Computed properties of Ba3SrPb2S8 (C2)

This crystal was built from Sr2SnS4 (Ama2) by replacing 75% of the Sr by Ba in an ordered pattern, then replacing Sn by Pb.

How was it computed?
Our DFT code relaxed the cell in r2SCAN, with our DFT code's soft PAW datasets, plane waves to 500 eV, Gaussian smearing of 0.02 eV. A copy was also relaxed with the hybrid HSE06 (our DFT code) and PBEsol (our DFT code).

Computing times, on virtual CPUs of a shared AMD EPYC server
Method | k-points | One run
r2SCAN (our DFT code) | 3×4×4 | 2.2 min on 1 CPU
PBEsol (our DFT code) | 3×4×4 | 75 s on 1 CPU
MS0 (VASP) | 3×4×4 | not given
r2SCAN+SOC (our DFT code) | 3×4×4 | 1.8 min on 2 CPUs
HSE06 (our DFT code) | 2×3×3 | 76 s on 2 CPUs
HISS (our DFT code) | 2×3×3 | 80 s on 2 CPUs
One run is the wall time to compute the 14-atom cell from scratch, at fixed geometry with those k-points, plus any analysis of its bands, orbitals and charges, which differs between methods. Semilocal runs correct the energies, forces and stresses of HSE06 (our DFT code) and HISS (our DFT code) for a coarse k-mesh, and a single run's time leaves them out.

Spin-orbit coupling is left out of the properties listed below, though the crystal holds Pb. The formation energy's elemental references include the S8 molecule. The HSE06 k-mesh is coarse, which can put its gap about 0.05 eV off.

Where are the atoms?
The crystal is monoclinic (C2). Its primitive cell in extended XYZ format, in Å:
14
Lattice="10.2949 -0.1015 0 -0.053 5.38 3.8345 0.053 -5.38 3.8345" pbc="T T T"
S 2.436 0.669 6.305
S 7.859 -0.771 6.305
S 2.551 -0.718 1.803
S 7.744 0.617 1.803
S 0.545 -2.53 5.07
S 9.75 2.429 5.07
S 4.63 -2.471 5.055
S 5.665 2.37 5.055
Sr 0 0 0.155
Ba 5.147 -0.051 7.585
Ba 2.516 1.991 3.561
Ba 7.779 -2.092 3.561
Pb 2.572 -2.438 3.617
Pb 7.723 2.337 3.617

What does the calculation predict?
Band gap (eV): r2SCAN gives 1.86, HSE06 gives 2.65, PBEsol gives 1.45
Formation energy (eV/atom): r2SCAN gives −1.519, HSE06 gives −1.401, PBEsol gives −1.301
Volume per atom (Å³): r2SCAN gives 30.34, HSE06 gives 30.38, PBEsol gives 28.87
Mean static permittivity: r2SCAN gives 11.7, PBEsol gives 13.2

In r2SCAN the gap is indirect; the valence edge is mainly S p; the conduction edge is mainly S p and Pb s.

What is known of its stability?
At 0 K, r2SCAN finds no imaginary vibration at the zone centre.